Relaxed structures: Ti4AuInN2

One point defect at a time was put into Ti4AuInN2: N vacancy; Au vacancy; Ti-on-Au antisite. The perfect cell has 32 atoms. Its lattice was held, and the atoms relaxed.

A neutral N vacancy in Ti4AuInN2 (P-6m2), 32-atom cell, relaxed in r2SCAN (VASP):
{"group": "P3m1", "cell": {"a": 6.122, "c": 13.678}, "sites": [["Au", "1c", "2/3", "1/3", 0.9961], ["Au", "3d", 0.1662, 0.3325, 0.0013], ["In", "1b", "1/3", "2/3", 0.5007], ["In", "3d", 0.3334, 0.1667, 0.5003], ["N", "1a", 0, 0, 0.7561], ["N", "3d", 0.0004, 0.5002, 0.7571], ["N", "3d", 0.5003, 0.0007, 0.243], ["Ti", "1b", "1/3", "2/3", 0.1633], ["Ti", "1b", "1/3", "2/3", 0.8397], ["Ti", "1c", "2/3", "1/3", 0.3244], ["Ti", "1c", "2/3", "1/3", 0.676], ["Ti", "3d", 0.167, 0.334, 0.6751], ["Ti", "3d", 0.1714, 0.3427, 0.3253], ["Ti", "3d", 0.3322, 0.1661, 0.8383], ["Ti", "3d", 0.3455, 0.1727, 0.1593]]}

A neutral N vacancy in Ti4AuInN2 (P-6m2), 32-atom cell, relaxed in PBEsol (VASP):
{"group": "P3m1", "cell": {"a": 6.064, "c": 13.606}, "sites": [["Au", "1a", 0, 0, 0.9963], ["Au", "3d", 0.0011, 0.5005, 0.0013], ["In", "1c", "2/3", "1/3", 0.5008], ["In", "3d", 0.1666, 0.3333, 0.5003], ["N", "1b", "1/3", "2/3", 0.7556], ["N", "3d", 0.3326, 0.1663, 0.2437], ["N", "3d", 0.3338, 0.1669, 0.7564], ["Ti", "1a", 0, 0, 0.3246], ["Ti", "1a", 0, 0, 0.676], ["Ti", "1c", "2/3", "1/3", 0.1641], ["Ti", "1c", "2/3", "1/3", 0.8387], ["Ti", "3d", 0.1602, 0.3203, 0.1599], ["Ti", "3d", 0.1671, 0.3342, 0.8374], ["Ti", "3d", 0.5002, 0.0005, 0.6753], ["Ti", "3d", 0.5047, 0.0094, 0.3256]]}

A neutral Au vacancy in Ti4AuInN2 (P-6m2), 32-atom cell, relaxed in r2SCAN (VASP):
{"group": "P-6m2", "cell": {"a": 6.122, "c": 13.678}, "sites": [["Au", "3j", 0.3303, 0.1651, 0], ["In", "1b", 0, 0, 0.5], ["In", "3k", 0.0011, 0.5005, 0.5], ["N", "2i", "2/3", "1/3", 0.2413], ["N", "6n", 0.1672, 0.3343, 0.2423], ["Ti", "2g", 0, 0, 0.1602], ["Ti", "2h", "1/3", "2/3", 0.3241], ["Ti", "6n", 0.333, 0.1665, 0.3242], ["Ti", "6n", 0.5006, 0.0011, 0.1593]]}

A neutral Au vacancy in Ti4AuInN2 (P-6m2), 32-atom cell, relaxed in PBEsol (VASP):
{"group": "P-6m2", "cell": {"a": 6.064, "c": 13.606}, "sites": [["Au", "3j", 0.3306, 0.1653, 0], ["In", "1b", 0, 0, 0.5], ["In", "3k", 0.0012, 0.5006, 0.5], ["N", "2i", "2/3", "1/3", 0.2421], ["N", "6n", 0.1671, 0.3343, 0.2423], ["Ti", "2g", 0, 0, 0.1608], ["Ti", "2h", "1/3", "2/3", 0.3235], ["Ti", "6n", 0.3329, 0.1665, 0.3238], ["Ti", "6n", 0.5015, 0.0031, 0.16]]}

A neutral Ti-on-Au antisite in Ti4AuInN2 (P-6m2), 32-atom cell, relaxed in r2SCAN (VASP):
{"group": "P-6m2", "cell": {"a": 6.122, "c": 13.678}, "sites": [["Au", "3j", 0.0042, 0.5021, 0], ["In", "1f", "2/3", "1/3", 0.5], ["In", "3k", 0.1671, 0.3341, 0.5], ["N", "2h", "1/3", "2/3", 0.244], ["N", "6n", 0.3335, 0.1668, 0.2465], ["Ti", "1a", 0, 0, 0], ["Ti", "2g", 0, 0, 0.329], ["Ti", "2i", "2/3", "1/3", 0.1595], ["Ti", "6n", 0.1642, 0.3284, 0.1648], ["Ti", "6n", 0.5, 0.0001, 0.3261]]}

A neutral Ti-on-Au antisite in Ti4AuInN2 (P-6m2), 32-atom cell, relaxed in PBEsol (VASP):
{"group": "P-6m2", "cell": {"a": 6.064, "c": 13.606}, "sites": [["Au", "3j", 0.3371, 0.1685, 0], ["In", "1b", 0, 0, 0.5], ["In", "3k", 0.5002, 0.0003, 0.5], ["N", "2i", "2/3", "1/3", 0.2442], ["N", "6n", 0.1667, 0.3335, 0.2462], ["Ti", "1c", "1/3", "2/3", 0], ["Ti", "2g", 0, 0, 0.1603], ["Ti", "2h", "1/3", "2/3", 0.3281], ["Ti", "6n", 0.0031, 0.5015, 0.1649], ["Ti", "6n", 0.333, 0.1665, 0.3257]]}
